Trigonal HfZrCr4N6 from first principles

This crystal was modelled from HfZrTi4N6 (P3m1; itself made from TiN by substitution) by replacing Ti by Cr.

How was it computed?
The geometry is from PBEsol (Quantum ESPRESSO, 45 Ry cutoff) under symmetry constraints. Single-point runs followed with rSCAN (VASP). Values from the machine-learned potential PET-OMat-S follow a separate relaxation.

Computing times, on virtual CPUs of a shared server
Method | k-points | One run
PBEsol (Quantum ESPRESSO) | 11×11×2 | 8.1 min on 8 CPUs
rSCAN (VASP) | 11×11×2 | not given
PET-OMat-S | n/a | under 1 s on 1 CPU
One run is the wall time to compute the 12-atom cell from scratch, at fixed geometry with those k-points, plus any analysis of its bands, orbitals and charges, which differs between methods.

The density of states is a broadened average over interpolated bands, and can be 20% or more from the value at the Fermi level itself. The spins were started parallel, and another order may lie lower.

Where are the atoms?
The crystal is trigonal (P3m1). Its primitive cell in POSCAR format:
HfZrCr4N6
1.0
3.0629 0 0
-1.5314 2.6525 0
0 0 14.0984
N Cr Zr Hf
6 4 1 1
Direct
0 0 0.2377
0.3333 0.6667 0.4202
0.6667 0.3333 0.5747
0 0 0.7661
0.3333 0.6667 0.922
0.6667 0.3333 0.0805
0 0 0.9997
0.3333 0.6667 0.1603
0 0 0.501
0.6667 0.3333 0.8383
0.3333 0.6667 0.671
0.6667 0.3333 0.3285

What does the calculation predict?
Property | Method and value
Formation energy (eV/atom) | PBEsol gives −0.967, PET-OMat-S gives −0.866
Spin moment per atom (μB) | PBEsol gives 0.78, rSCAN gives 0.85
Volume per atom (Å³) | PBEsol gives 9.54, PET-OMat-S gives 9.88
Density of states within 0.4 eV of E_F (states/eV per atom) | PBEsol gives 0.47, rSCAN gives 0.18

It has no band gap in PBEsol, and the states at the Fermi level are mainly Cr d.

What is known of its stability?
At 0 K, PET-OMat-S finds it unstable, with imaginary vibration at the zone centre (down to 60i cm⁻¹).